Orthorhombic NbWMo2 from first principles

The starting structure is that of WMo (Cmmm), with 1/2 of the W replaced by Nb in one ordered arrangement.

How was it computed?
The geometry is from PBEsol (420 eV cutoff) under symmetry constraints. Values from the machine-learned potential MACE-MPA-0 follow a separate relaxation.

Computing times, on virtual CPUs of a shared Intel Xeon (Granite Rapids) server
Method | k-points | One run
PBEsol | 11×8×8 | 32 s on 1 CPU
r2SCAN | 11×8×8 | 81 s on 1 CPU
MACE-MPA-0 | n/a | under 1 s on 1 CPU
One run is the wall time to compute the 4-atom cell from scratch, at fixed geometry with those k-points, plus any analysis of its bands, orbitals and charges, which differs between methods.

The plasma energy is the unscreened one, from the bands' slopes on the Fermi surface, which was sampled on a fine grid of its own, and not on the k-mesh. It is not the plasmon's energy, which is shifted by transitions between bands. Among metals that have been measured, Drude fits to optical data mostly come within 10% of such values for simple and noble metals. They are up to about 40% lower for transition metals and their compounds, and lower still for strongly correlated ones. The mean over directions is a root mean square. Spin-orbit coupling can matter with W: in tests on metals with 5d elements, it lowered the plasma energy by 5% typically and 17% at most. The resistivity is only the part that phonons cause in a perfect, ordered crystal, by the Boltzmann equation with harmonic phonons and no thermal expansion. In tests, half of 39 compounds measured 1.2 to 2 times PBEsol's, in part from their defects. A third measured more, carbides often several times as much, and a few somewhat less. Spin-orbit coupling is left out, and can matter with W: in tests with Ta, W, Re, Ir and Pt, leaving it out put the resistivity 4 to 36% low. The mean over directions is the inverse of the mean conductivity, and is near a polycrystal's value.

Where are the atoms?
data_NbWMo2
_symmetry_space_group_name_H-M 'Pmmm'
_symmetry_Int_Tables_number 47
_cell_length_a 3.169
_cell_length_b 4.462
_cell_length_c 4.496
_cell_angle_alpha 90
_cell_angle_beta 90
_cell_angle_gamma 90
loop_
_atom_site_label
_atom_site_fract_x
_atom_site_fract_y
_atom_site_fract_z
Nb1 0 0.5 0.5
Mo1 0 0 0
Mo2 0.5 0 0.5
W1 0.5 0.5 0

What does the calculation predict?
Property | PBEsol | MACE-MPA-0
Formation energy (eV/atom) | −0.068 | −0.059
Volume per atom (Å³) | 15.89 | 16.34
Resistivity from phonons at 300 K (mean over directions), in μΩ cm | 4.24 | n/a
Drude plasma energy (mean over directions), in eV | 7.62 | n/a

It has no band gap in PBEsol, and the states at the Fermi level are mainly Mo d and W d.

What is known of its stability?
At 0 K, PBEsol finds no imaginary vibration in a supercell of 108 atoms.